Relaxed structures: BaCaAu2Sb2

In BaCaAu2Sb2, every Sb atom was replaced by P or Bi. Each began in the structure of BaCaAu2Sb2, and the atoms and the lattice relaxed within its symmetry.

BaCaAu2Sb2 (P-3m1), relaxed in HSE06 (our DFT code):
{"group": "P-3m1", "cell": {"a": 4.721, "c": 8.756}, "sites": [["Au", "2d", "1/3", "2/3", 0.29], ["Ba", "1a", 0, 0, 0], ["Ca", "1b", 0, 0, 0.5], ["Sb", "2d", "1/3", "2/3", 0.7358]]}

BaCaAu2Sb2 (P-3m1), relaxed in LDA (SIESTA):
{"group": "P-3m1", "cell": {"a": 4.671, "c": 8.229}, "sites": [["Au", "2d", "1/3", "2/3", 0.3019], ["Ba", "1a", 0, 0, 0], ["Ca", "1b", 0, 0, 0.5], ["Sb", "2d", "1/3", "2/3", 0.7368]]}

BaCaAu2P2 (P-3m1), relaxed in HSE06 (our DFT code):
{"group": "P-3m1", "cell": {"a": 4.346, "c": 8.479}, "sites": [["Au", "2d", "1/3", "2/3", 0.2785], ["Ba", "1a", 0, 0, 0], ["Ca", "1b", 0, 0, 0.5], ["P", "2d", "1/3", "2/3", 0.7331]]}

BaCaAu2P2 (P-3m1), relaxed in LDA (SIESTA):
{"group": "P-3m1", "cell": {"a": 4.289, "c": 8.211}, "sites": [["Au", "2d", "1/3", "2/3", 0.2818], ["Ba", "1a", 0, 0, 0], ["Ca", "1b", 0, 0, 0.5], ["P", "2d", "1/3", "2/3", 0.7309]]}

BaCaAu2Bi2 (P-3m1), relaxed in PBEsol (our DFT code):
{"group": "P-3m1", "cell": {"a": 4.82, "c": 8.473}, "sites": [["Au", "2d", "1/3", "2/3", 0.3073], ["Ba", "1a", 0, 0, 0], ["Bi", "2d", "1/3", "2/3", 0.7408], ["Ca", "1b", 0, 0, 0.5]]}

BaCaAu2Bi2 (P-3m1), relaxed in HSE06 (our DFT code):
{"group": "P-3m1", "cell": {"a": 4.852, "c": 8.764}, "sites": [["Au", "2d", "1/3", "2/3", 0.2997], ["Ba", "1a", 0, 0, 0], ["Bi", "2d", "1/3", "2/3", 0.7398], ["Ca", "1b", 0, 0, 0.5]]}

BaCaAu2Bi2 (P-3m1), relaxed in B1WC (VASP):
{"group": "P-3m1", "cell": {"a": 4.809, "c": 8.585}, "sites": [["Au", "2d", "1/3", "2/3", 0.2967], ["Ba", "1a", 0, 0, 0], ["Bi", "2d", "1/3", "2/3", 0.7393], ["Ca", "1b", 0, 0, 0.5]]}

BaCaAu2Bi2 (P-3m1), relaxed in LDA (SIESTA):
{"group": "P-3m1", "cell": {"a": 4.798, "c": 8.131}, "sites": [["Au", "2d", "1/3", "2/3", 0.3175], ["Ba", "1a", 0, 0, 0], ["Bi", "2d", "1/3", "2/3", 0.7436], ["Ca", "1b", 0, 0, 0.5]]}

BaCaAu2Bi2 (P-3m1), held on the lattice of BaCaAu2Sb2, relaxed in r2SCAN (our DFT code):
{"group": "P-3m1", "cell": {"a": 4.722, "c": 8.748}, "sites": [["Au", "2d", "1/3", "2/3", 0.3033], ["Ba", "1a", 0, 0, 0], ["Bi", "2d", "1/3", "2/3", 0.7418], ["Ca", "1b", 0, 0, 0.5]]}

BaCaAu2Bi2 (P-3m1), held on the lattice of BaCaAu2Sb2, relaxed in PBEsol (our DFT code):
{"group": "P-3m1", "cell": {"a": 4.689, "c": 8.509}, "sites": [["Au", "2d", "1/3", "2/3", 0.3097], ["Ba", "1a", 0, 0, 0], ["Bi", "2d", "1/3", "2/3", 0.7437], ["Ca", "1b", 0, 0, 0.5]]}

BaCaAu2Bi2 (P-3m1), held on the lattice of BaCaAu2Sb2, relaxed in HSE06 (our DFT code):
{"group": "P-3m1", "cell": {"a": 4.722, "c": 8.745}, "sites": [["Au", "2d", "1/3", "2/3", 0.3028], ["Ba", "1a", 0, 0, 0], ["Bi", "2d", "1/3", "2/3", 0.7424], ["Ca", "1b", 0, 0, 0.5]]}

BaCaAu2Bi2 (P-3m1), held on the lattice of BaCaAu2Sb2, relaxed in LDA (SIESTA):
{"group": "P-3m1", "cell": {"a": 4.674, "c": 8.211}, "sites": [["Au", "2d", "1/3", "2/3", 0.3189], ["Ba", "1a", 0, 0, 0], ["Bi", "2d", "1/3", "2/3", 0.7459], ["Ca", "1b", 0, 0, 0.5]]}
